Relaxed structures: Sc2S3

The amount of La in Sc2S3 was varied, by putting it in place of one Sc atom (site 2 of 2) in cells of 40 and 20 atoms. In each cell the atoms and the lattice relaxed.

Sc2S3 (Fddd), relaxed in LDA (VASP):
{"group": "Fddd", "origin": 2, "cell": {"a": 7.24, "b": 10.175, "c": 21.624}, "sites": [["S", "16e", 0.1201, 0.375, 0.875], ["S", "32h", 0.1196, 0.3729, 0.7067], ["Sc", "16g", 0.125, 0.125, 0.373], ["Sc", "16g", 0.125, 0.125, 0.5413]]}

Sc2S3 (Fddd), relaxed in vdW-DF3-opt1 (Quantum ESPRESSO):
{"group": "Fddd", "origin": 2, "cell": {"a": 7.325, "b": 10.296, "c": 21.879}, "sites": [["S", "16e", 0.1191, 0.375, 0.875], ["S", "32h", 0.119, 0.3724, 0.7065], ["Sc", "16g", 0.125, 0.125, 0.373], ["Sc", "16g", 0.125, 0.125, 0.5414]]}

Sc2S3 (Fddd), relaxed in HISS (our DFT code):
{"group": "Fddd", "origin": 2, "cell": {"a": 7.412, "b": 10.407, "c": 22.07}, "sites": [["S", "16e", 0.1138, 0.375, 0.875], ["S", "32h", 0.1152, 0.3694, 0.7052], ["Sc", "16g", 0.125, 0.125, 0.3722], ["Sc", "16g", 0.125, 0.125, 0.5415]]}

La substituting for Sc (site 2 of 2) in Sc2S3 (Fddd), 6.25% La, relaxed in HSE06 (our DFT code):
40
Lattice="-7.5463 0.0829 0 -0.1164 10.5461 0 -0.0582 5.273 -11.0776" pbc="T T T"
Sc -2.032 13.203 -11.033
La -5.747 7.972 -10.932
S -7.625 13.239 -9.304
S -3.985 13.251 -9.304
Sc -3.726 5.232 -9.205
S -3.625 7.786 -9.208
S -0.322 8.074 -9.208
Sc -0.222 10.629 -9.205
Sc -5.805 13.245 -7.394
S -5.601 5.256 -7.326
S -2 5.352 -7.268
Sc -1.974 7.93 -7.286
S -1.948 10.509 -7.268
S -5.893 10.688 -7.326
Sc -7.578 5.36 -5.604
Sc -3.917 10.584 -5.604
S -4.029 13.229 -5.554
S -7.581 13.261 -5.554
Sc -3.831 5.308 -5.47
S -3.785 7.935 -5.498
S -0.162 7.925 -5.498
Sc -0.116 10.553 -5.47
S -5.792 5.263 -3.769
S -1.86 5.372 -3.795
S -2.088 10.489 -3.795
S -5.702 10.68 -3.769
Sc -5.689 2.699 -3.716
Sc -1.974 7.93 -3.677
S -3.751 2.549 -1.904
S -0.08 2.765 -1.904
Sc -0.113 5.313 -1.884
Sc -3.835 10.547 -1.884
S -0.184 7.869 -1.782
S -3.764 7.992 -1.782
Sc -1.916 2.657 -0.093
Sc -5.747 7.972 -0.07
S -1.892 5.299 -0.016
S -5.916 5.474 -0.009
S -5.578 10.469 -0.009
S -2.055 10.562 -0.016

La substituting for Sc (site 2 of 2) in Sc2S3 (Fddd), 6.25% La, relaxed in PBEsol (our DFT code):
40
Lattice="-7.4541 0.0855 0 -0.1201 10.4145 0 -0.06 5.2072 -10.9465" pbc="T T T"
Sc -2.014 13.039 -10.904
La -5.681 7.875 -10.815
S -7.552 13.1 -9.178
S -3.93 13.065 -9.178
Sc -3.681 5.168 -9.09
S -3.598 7.707 -9.081
S -0.31 7.958 -9.081
Sc -0.226 10.496 -9.09
S -5.548 5.213 -7.258
S -5.813 10.537 -7.258
Sc -5.741 13.082 -7.313
S -1.958 5.267 -7.199
Sc -1.954 7.832 -7.19
S -1.949 10.397 -7.199
Sc -7.483 5.302 -5.534
Sc -3.879 10.448 -5.534
S -7.52 13.102 -5.49
S -3.961 13.062 -5.49
Sc -3.786 5.239 -5.409
S -3.771 7.838 -5.428
S -0.136 7.826 -5.428
Sc -0.121 10.425 -5.409
Sc -5.621 2.668 -3.67
S -5.705 5.222 -3.705
S -1.855 5.285 -3.735
S -2.052 10.38 -3.735
S -5.656 10.528 -3.705
Sc -1.954 7.832 -3.625
S -3.692 2.538 -1.904
S -0.095 2.712 -1.904
Sc -0.111 5.25 -1.869
Sc -3.796 10.415 -1.869
S -0.168 7.794 -1.777
S -3.74 7.871 -1.777
Sc -1.894 2.625 -0.088
Sc -5.681 7.875 -0.066
S -1.896 5.233 -0.018
S -5.828 5.407 -0.009
S -5.534 10.343 -0.009
S -2.012 10.431 -0.018

La substituting for Sc (site 2 of 2) in Sc2S3 (Fddd), 6.25% La, relaxed in r2SCAN (our DFT code):
40
Lattice="-7.5439 0.0825 0 -0.1157 10.553 0 -0.0578 5.2765 -11.092" pbc="T T T"
Sc -2.031 13.212 -11.048
La -5.745 7.977 -10.949
S -7.627 13.251 -9.311
S -3.978 13.255 -9.311
Sc -3.723 5.235 -9.213
S -3.628 7.796 -9.213
S -0.317 8.075 -9.213
Sc -0.222 10.636 -9.213
Sc -5.802 13.253 -7.407
S -5.604 5.264 -7.34
S -1.992 5.35 -7.283
Sc -1.973 7.935 -7.296
S -1.954 10.521 -7.283
S -5.885 10.689 -7.34
Sc -7.574 5.365 -5.611
Sc -3.915 10.588 -5.611
S -4.021 13.236 -5.562
S -7.584 13.27 -5.562
Sc -3.829 5.31 -5.478
S -3.79 7.941 -5.505
S -0.155 7.93 -5.505
Sc -0.116 10.561 -5.478
S -5.783 5.272 -3.769
S -1.865 5.371 -3.794
S -2.08 10.5 -3.794
S -5.706 10.682 -3.769
Sc -5.687 2.7 -3.719
Sc -1.973 7.935 -3.678
S -3.745 2.557 -1.912
S -0.085 2.761 -1.912
Sc -0.111 5.317 -1.891
Sc -3.835 10.554 -1.891
S -0.178 7.878 -1.789
S -3.768 7.992 -1.789
Sc -1.915 2.659 -0.092
Sc -5.745 7.977 -0.07
S -1.897 5.302 -0.016
S -5.908 5.479 -0.01
S -5.582 10.474 -0.01
S -2.049 10.569 -0.016

La substituting for Sc (site 2 of 2) in Sc2S3 (Fddd), 6.25% La, relaxed in vdW-DF3-opt1 (Quantum ESPRESSO):
40
Lattice="-7.4522 0.0826 0 -0.1158 10.4315 0 -0.0579 5.2158 -10.9729" pbc="T T T"
La -5.676 7.886 -10.851
Sc -2.008 13.06 -10.932
S -7.551 13.12 -9.194
S -3.917 13.083 -9.194
Sc -3.681 5.179 -9.111
S -3.603 7.729 -9.095
S -0.297 7.96 -9.095
Sc -0.219 10.51 -9.111
S -5.553 5.225 -7.28
S -5.799 10.546 -7.28
Sc -5.734 13.101 -7.331
S -1.951 5.27 -7.222
Sc -1.95 7.844 -7.207
S -1.949 10.418 -7.222
Sc -7.479 5.307 -5.545
Sc -3.872 10.464 -5.545
S -7.521 13.121 -5.504
S -3.946 13.082 -5.504
Sc -3.784 5.247 -5.425
S -0.124 7.838 -5.441
S -3.775 7.851 -5.441
Sc -0.116 10.442 -5.425
Sc -5.618 2.67 -3.679
S -5.695 5.233 -3.707
S -1.859 5.288 -3.738
S -2.04 10.4 -3.738
S -5.657 10.539 -3.707
Sc -1.95 7.844 -3.634
S -3.682 2.547 -1.917
S -0.102 2.71 -1.917
Sc -0.108 5.257 -1.873
Sc -3.792 10.431 -1.873
S -0.158 7.81 -1.786
S -3.742 7.878 -1.786
Sc -1.892 2.629 -0.083
Sc -5.676 7.886 -0.063
S -1.899 5.24 -0.017
S -5.813 5.414 -0.009
S -5.539 10.357 -0.009
S -2 10.449 -0.017

La substituting for Sc (site 2 of 2) in Sc2S3 (Fddd), 6.25% La, relaxed in r2SCAN+rVV10 (our DFT code):
40
Lattice="-7.5012 0.0817 0 -0.1145 10.5012 0 -0.0572 5.2506 -11.0463" pbc="T T T"
Sc -2.018 13.147 -11.003
La -5.712 7.937 -10.913
S -7.591 13.195 -9.264
S -3.946 13.181 -9.264
Sc -3.703 5.211 -9.173
S -3.617 7.77 -9.165
S -0.306 8.023 -9.165
Sc -0.219 10.581 -9.173
Sc -5.769 13.188 -7.379
S -5.581 5.248 -7.319
S -1.972 5.314 -7.262
Sc -1.961 7.896 -7.262
S -1.951 10.478 -7.262
S -5.842 10.626 -7.319
Sc -7.53 5.339 -5.586
Sc -3.894 10.535 -5.586
Sc -3.807 5.283 -5.458
S -3.783 7.902 -5.481
S -0.14 7.89 -5.481
Sc -0.115 10.51 -5.458
S -7.554 13.205 -5.54
S -3.984 13.17 -5.54
S -1.863 5.334 -3.771
S -2.059 10.458 -3.771
Sc -5.654 2.687 -3.702
S -5.741 5.255 -3.743
Sc -1.961 7.896 -3.661
S -5.682 10.619 -3.743
S -3.715 2.554 -1.917
S -0.093 2.737 -1.917
Sc -0.109 5.291 -1.885
Sc -3.814 10.502 -1.885
S -0.167 7.85 -1.79
S -3.755 7.943 -1.79
Sc -1.904 2.646 -0.088
Sc -5.712 7.937 -0.068
S -1.898 5.274 -0.016
S -5.861 5.451 -0.01
S -5.562 10.424 -0.01
S -2.024 10.518 -0.016

La substituting for Sc (site 2 of 2) in Sc2S3 (Fddd), 6.25% La, relaxed in HISS (our DFT code):
40
Lattice="-7.5387 0.0829 0 -0.1164 10.5395 0 -0.0582 5.2698 -11.0724" pbc="T T T"
Sc -2.03 13.195 -11.022
La -5.741 7.967 -10.921
S -7.613 13.226 -9.303
S -3.985 13.247 -9.303
Sc -3.723 5.23 -9.199
S -3.617 7.779 -9.206
S -0.327 8.072 -9.206
Sc -0.221 10.621 -9.199
Sc -5.799 13.237 -7.393
S -5.59 5.248 -7.318
S -2.002 5.353 -7.261
Sc -1.972 7.925 -7.285
S -1.942 10.498 -7.261
S -5.892 10.686 -7.318
Sc -7.57 5.355 -5.608
Sc -3.912 10.579 -5.608
S -4.031 13.221 -5.551
S -7.568 13.252 -5.551
Sc -3.827 5.304 -5.461
S -3.775 7.93 -5.496
S -0.169 7.921 -5.496
Sc -0.117 10.546 -5.461
S -5.791 5.256 -3.772
S -1.854 5.373 -3.796
S -2.09 10.478 -3.796
S -5.692 10.678 -3.772
Sc -5.683 2.697 -3.711
Sc -1.972 7.925 -3.675
S -3.749 2.545 -1.901
S -0.078 2.767 -1.901
Sc -0.112 5.309 -1.886
Sc -3.832 10.541 -1.886
S -0.189 7.859 -1.777
S -3.755 7.992 -1.777
Sc -1.914 2.656 -0.097
Sc -5.741 7.967 -0.078
S -1.884 5.295 -0.016
S -5.914 5.472 -0.009
S -5.569 10.461 -0.009
S -2.06 10.556 -0.016

La substituting for Sc (site 2 of 2) in Sc2S3 (Fddd), 6.25% La, relaxed in LDA (CP2K):
40
Lattice="-7.3479 0.0872 0 -0.1221 10.291 0 -0.0611 5.1455 -10.815" pbc="T T T"
Sc -1.99 12.885 -10.778
La -5.602 7.784 -10.702
S -3.866 12.9 -9.055
S -7.461 12.958 -9.055
Sc -3.631 5.108 -8.982
S -3.557 7.626 -8.953
S -0.301 7.854 -8.953
Sc -0.227 10.372 -8.982
S -5.483 5.163 -7.182
S -5.722 10.404 -7.182
Sc -5.664 12.929 -7.223
S -1.918 5.196 -7.123
Sc -1.929 7.74 -7.091
S -1.939 10.284 -7.123
Sc -7.376 5.244 -5.461
Sc -3.829 10.323 -5.461
Sc -3.734 5.176 -5.351
S -3.743 7.746 -5.359
S -0.114 7.734 -5.359
Sc -0.124 10.304 -5.351
S -3.889 12.907 -5.426
S -7.439 12.951 -5.426
S -1.843 5.212 -3.679
S -2.014 10.268 -3.679
Sc -5.541 2.638 -3.63
S -5.611 5.173 -3.647
Sc -1.929 7.74 -3.581
S -5.594 10.395 -3.647
S -3.616 2.516 -1.909
S -0.119 2.673 -1.909
Sc -0.111 5.191 -1.846
S -0.155 7.715 -1.766
S -3.702 7.765 -1.766
Sc -3.746 10.289 -1.846
Sc -1.867 2.595 -0.078
Sc -5.602 7.784 -0.056
S -1.889 5.171 -0.018
S -5.729 5.353 -0.01
S -5.476 10.215 -0.01
S -1.968 10.31 -0.018

La substituting for Sc (site 2 of 2) in Sc2S3 (Fddd), 12.5% La, relaxed in HSE06 (our DFT code):
20
Lattice="3.7125 5.2491 0 -3.9457 5.4153 0 3.8291 -0.0831 11.1234" pbc="T T T"
La 1.856 2.625 0.135
S -0.287 2.797 1.873
Sc -0.117 5.332 1.913
S 0.053 7.867 1.873
S -1.93 5.293 3.816
S 1.696 5.371 3.816
Sc 1.74 7.957 3.792
Sc 3.712 5.249 5.488
Sc -0.117 5.332 5.642
S 3.545 7.939 5.584
S -0.066 7.974 5.584
S 5.536 5.116 7.303
S 1.888 5.382 7.303
Sc 1.74 7.957 7.403
S 3.745 2.698 9.208
Sc 3.712 5.249 9.196
S 3.679 7.8 9.208
Sc 1.856 2.625 11.018
S 1.967 5.154 11.102
S 5.458 5.344 11.102

La substituting for Sc (site 2 of 2) in Sc2S3 (Fddd), 12.5% La, relaxed in PBEsol (our DFT code):
20
Lattice="3.6642 5.1819 0 -3.9042 5.3528 0 3.7842 -0.0854 10.9926" pbc="T T T"
La 1.832 2.591 0.126
S -0.278 2.746 1.865
Sc -0.12 5.267 1.899
S 0.038 7.788 1.865
S -1.927 5.248 3.755
S 1.687 5.286 3.755
Sc 1.712 7.858 3.755
Sc 3.664 5.182 5.423
S 3.524 7.836 5.522
S -0.1 7.881 5.522
Sc -0.12 5.267 5.577
S 5.483 5.07 7.233
S 1.845 5.294 7.233
Sc 1.712 7.858 7.324
S 3.686 2.641 9.081
Sc 3.664 5.182 9.079
S 3.643 7.722 9.081
Sc 1.832 2.591 10.888
S 1.922 5.092 10.968
S 5.406 5.272 10.968

La substituting for Sc (site 2 of 2) in Sc2S3 (Fddd), 12.5% La, relaxed in r2SCAN (our DFT code):
20
Lattice="3.7119 5.2528 0 -3.9439 5.4182 0 3.8279 -0.0827 11.139" pbc="T T T"
La 1.856 2.626 0.133
S -0.282 2.795 1.882
Sc -0.116 5.335 1.922
S 0.05 7.876 1.882
S -1.935 5.302 3.816
S 1.703 5.369 3.816
Sc 1.74 7.962 3.796
Sc 3.712 5.253 5.495
S 3.552 7.943 5.592
S -0.072 7.981 5.592
Sc -0.116 5.335 5.651
S 5.542 5.125 7.318
S 1.882 5.381 7.318
Sc 1.74 7.962 7.416
S 3.74 2.694 9.216
Sc 3.712 5.253 9.203
S 3.684 7.811 9.216
Sc 1.856 2.626 11.032
S 1.962 5.156 11.116
S 5.462 5.35 11.116

La substituting for Sc (site 2 of 2) in Sc2S3 (Fddd), 12.5% La, relaxed in LDA (VASP):
20
Lattice="3.6233 5.1316 0 -3.8638 5.3031 0 3.7436 -0.0858 10.8938" pbc="T T T"
La 1.812 2.566 0.12
S -0.271 2.712 1.858
Sc -0.12 5.217 1.886
S 0.031 7.723 1.858
S -1.916 5.207 3.714
S 1.676 5.228 3.714
Sc 1.691 7.783 3.727
Sc 3.623 5.132 5.374
Sc -0.12 5.217 5.527
S -0.117 7.808 5.474
S 3.5 7.758 5.474
S 5.432 5.03 7.176
S 1.815 5.234 7.176
Sc 1.691 7.783 7.262
S 3.634 2.606 8.985
Sc 3.623 5.132 8.992
S 3.613 7.657 8.985
Sc 1.812 2.566 10.79
S 1.891 5.041 10.868
S 5.356 5.222 10.868

La substituting for Sc (site 2 of 2) in Sc2S3 (Fddd), 12.5% La, relaxed in vdW-DF3-opt1 (Quantum ESPRESSO):
20
Lattice="3.665 5.1935 0 -3.8965 5.3588 0 3.7807 -0.0827 11.0223" pbc="T T T"
La 1.832 2.597 0.118
S -0.266 2.744 1.879
Sc -0.116 5.276 1.904
S 0.034 7.809 1.879
S -1.929 5.261 3.76
S 1.697 5.291 3.76
Sc 1.717 7.873 3.766
Sc 3.665 5.193 5.441
S 3.537 7.85 5.536
S -0.104 7.896 5.536
Sc -0.116 5.276 5.589
S 5.49 5.087 7.26
S 1.84 5.3 7.26
Sc 1.717 7.873 7.343
S 3.674 2.643 9.096
Sc 3.665 5.193 9.103
S 3.655 7.744 9.096
Sc 1.832 2.597 10.923
S 1.914 5.1 10.999
S 5.416 5.287 10.999

La substituting for Sc (site 2 of 2) in Sc2S3 (Fddd), 12.5% La, relaxed in r2SCAN+rVV10 (our DFT code):
20
Lattice="3.6911 5.2286 0 -3.92 5.392 0 3.8055 -0.0817 11.0953" pbc="T T T"
La 1.846 2.614 0.126
S -0.272 2.771 1.884
Sc -0.114 5.31 1.915
S 0.043 7.85 1.884
S -1.931 5.286 3.793
S 1.702 5.334 3.793
Sc 1.731 7.925 3.784
Sc 3.691 5.229 5.475
Sc -0.114 5.31 5.627
S -0.086 7.945 5.57
S 3.548 7.904 5.57
S 5.52 5.111 7.299
S 1.862 5.346 7.299
Sc 1.731 7.925 7.389
S 3.709 2.672 9.168
Sc 3.691 5.229 9.165
S 3.674 7.785 9.168
Sc 1.846 2.614 10.993
S 1.939 5.132 11.072
S 5.443 5.325 11.072

La substituting for Sc (site 2 of 2) in Sc2S3 (Fddd), 12.5% La, relaxed in HISS (our DFT code):
20
Lattice="3.7112 5.2458 0 -3.9442 5.4117 0 3.8277 -0.083 11.1149" pbc="T T T"
La 1.856 2.623 0.141
S -0.291 2.799 1.869
Sc -0.116 5.329 1.913
S 0.058 7.859 1.869
S -1.924 5.285 3.817
S 1.691 5.372 3.817
Sc 1.739 7.952 3.786
Sc 3.711 5.246 5.478
Sc -0.116 5.329 5.644
S 3.537 7.935 5.58
S -0.059 7.968 5.58
S 5.53 5.108 7.293
S 1.893 5.383 7.293
Sc 1.739 7.952 7.4
S 3.747 2.7 9.204
Sc 3.711 5.246 9.185
S 3.676 7.791 9.204
Sc 1.856 2.623 11.005
S 1.972 5.149 11.093
S 5.45 5.343 11.093
